Relaxed structures: Pb4Sn3S4Se3

In Pb4Sn3S4Se3, one S atom in 12 (site 3 of 4) was replaced by Cl, As or Sb. All runs used one cell of 42 atoms, in which the atoms and the lattice relaxed.

Pb4Sn3S4Se3 (Cm), relaxed in PBEsol:
{"group": "Cm", "cell": {"a": 7.244, "b": 4.186, "c": 24.073, "beta": 95.83}, "sites": [["Pb", "2a", 0.0442, 0.5, 0.7214], ["Pb", "2a", 0.2581, 0, 0.8629], ["Pb", "2a", 0.4007, 0, 0.2906], ["Pb", "2a", 0.472, 0.5, 0.0044], ["S", "2a", 0.1152, 0.5, 0.9339], ["S", "2a", 0.2579, 0.5, 0.362], ["S", "2a", 0.3292, 0, 0.0759], ["S", "2a", 0.4012, 0.5, 0.7921], ["Se", "2a", 0.0418, 0, 0.2142], ["Se", "2a", 0.1852, 0, 0.6446], ["Se", "2a", 0.4704, 0, 0.5003], ["Sn", "2a", 0.1126, 0, 0.4279], ["Sn", "2a", 0.1845, 0.5, 0.1418], ["Sn", "2a", 0.3276, 0.5, 0.5725]]}

Cl substituting for S (site 3 of 4) in Pb4Sn3S4Se3 (Cm), 1 in 12, relaxed in PBEsol:
42
Lattice="-3.6308 6.2888 -0.0389 -7.2076 0.0312 -0.0204 1.2692 -2.2057 24.2703" pbc="T T T"
S -4.581 0.016 1.578
S -8.208 2.133 1.551
S -4.613 4.19 1.559
Pb -2.303 -0.002 3.246
Pb -5.736 2.209 3.226
Pb -9.347 4.105 3.211
Cl -6.983 0.009 5.009
S -3.393 2.082 5.019
S -6.997 4.194 4.999
Pb -4.464 -0.013 6.837
Pb -8.245 2.194 6.815
Pb -4.647 4.074 6.818
Se -2.158 -0.029 8.63
Se -5.787 2.068 8.61
Se -9.398 4.191 8.594
Sn -6.968 -0.018 10.433
Sn -3.373 2.055 10.401
Sn -6.985 4.162 10.382
Se -4.567 -0.035 12.119
Se -8.174 2.07 12.096
Se -4.578 4.152 12.1
Sn -2.153 -0.059 13.904
Sn -5.765 2.048 13.884
Sn -9.379 4.157 13.863
S -6.958 -0.037 15.449
S -6.974 4.145 15.432
S -3.365 2.037 15.452
Pb -4.546 -0.061 17.201
Pb -8.16 2.044 17.182
Pb -4.567 4.119 17.182
Se -2.146 -0.073 19.043
Se -5.757 2.034 19.023
Se -9.369 4.138 19.009
Sn -6.939 -0.072 20.776
Sn -3.345 2.007 20.77
Sn -6.96 4.113 20.751
S -4.55 -0.089 22.383
S -8.159 2.041 22.365
S -4.542 4.108 22.363
Pb -2.13 -0.101 24.086
Pb -5.742 2.006 24.066
Pb -9.355 4.113 24.052

As substituting for S (site 3 of 4) in Pb4Sn3S4Se3 (Cm), 1 in 12, relaxed in PBEsol:
42
Lattice="-3.6056 6.2451 0.0211 -7.2435 -0.0186 0.0096 1.1615 -2.0191 24.0279" pbc="T T T"
S -4.64 -0.009 1.556
S -8.22 2.045 1.569
S -4.594 4.181 1.567
Pb -2.174 0 3.304
Pb -5.835 2.049 3.314
Pb -9.449 4.173 3.327
As -7.033 -0.013 5.041
S -3.41 2.083 5.008
S -7.022 4.161 5.019
Pb -4.628 -0.003 6.678
Pb -8.235 2.068 6.686
Pb -4.607 4.172 6.689
Se -2.183 0.014 8.613
Se -5.844 2.063 8.623
Se -9.459 4.188 8.634
Sn -7.042 0 10.259
Sn -3.413 2.095 10.278
Sn -7.032 4.169 10.288
Se -4.634 0.019 12.049
Se -8.256 2.104 12.06
Se -4.624 4.188 12.06
Sn -2.23 0.033 13.745
Sn -5.838 2.113 13.756
Sn -9.458 4.184 13.763
S -7.059 0.029 15.349
S -3.432 2.12 15.349
S -7.046 4.197 15.359
Pb -4.65 0.033 17.051
Pb -8.262 2.111 17.06
Pb -4.63 4.208 17.062
Se -2.236 0.05 18.885
Se -5.852 2.126 18.895
Se -9.469 4.202 18.901
Sn -7.067 0.041 20.633
Sn -3.441 2.132 20.633
Sn -7.053 4.21 20.643
S -4.643 0.065 22.186
S -8.262 2.111 22.198
S -4.662 4.217 22.196
Pb -2.24 0.061 23.939
Pb -5.86 2.134 23.949
Pb -9.474 4.21 23.961

Sb substituting for S (site 3 of 4) in Pb4Sn3S4Se3 (Cm), 1 in 12, relaxed in PBEsol:
42
Lattice="-3.6246 6.278 0.0082 -7.2691 -0.0115 0.0031 1.1892 -2.0671 24.0284" pbc="T T T"
S -4.678 -0.007 1.509
S -8.24 2.042 1.515
S -4.601 4.223 1.513
Pb -2.247 -0.009 3.223
Pb -5.815 2.116 3.227
Pb -9.449 4.136 3.241
S -3.424 2.092 4.991
S -7.047 4.185 4.995
Sb -7.059 -0.003 5.077
Pb -4.521 -0.012 6.729
Pb -8.322 2.183 6.738
Pb -4.677 4.084 6.733
Se -2.142 0.006 8.669
Se -5.883 2.031 8.672
Se -9.518 4.254 8.68
Sn -7.061 -0.002 10.305
Sn -3.425 2.093 10.314
Sn -7.049 4.186 10.318
Se -4.644 0.01 12.064
Se -8.277 2.104 12.083
Se -4.635 4.2 12.069
Sn -2.225 0.007 13.766
Sn -5.843 2.104 13.77
Sn -9.476 4.179 13.77
S -7.07 0.011 15.342
S -3.421 2.12 15.343
S -7.076 4.195 15.347
Pb -4.653 0.009 17.045
Pb -4.632 4.206 17.05
Pb -8.276 2.1 17.051
Se -2.227 0.019 18.868
Se -5.854 2.11 18.872
Se -9.491 4.205 18.856
Sn -7.072 0.013 20.601
Sn -3.434 2.108 20.606
Sn -7.06 4.199 20.609
S -4.626 0.046 22.152
S -8.271 2.09 22.158
S -4.679 4.201 22.157
Pb -2.22 0.019 23.883
Pb -5.859 2.103 23.887
Pb -9.489 4.199 23.897
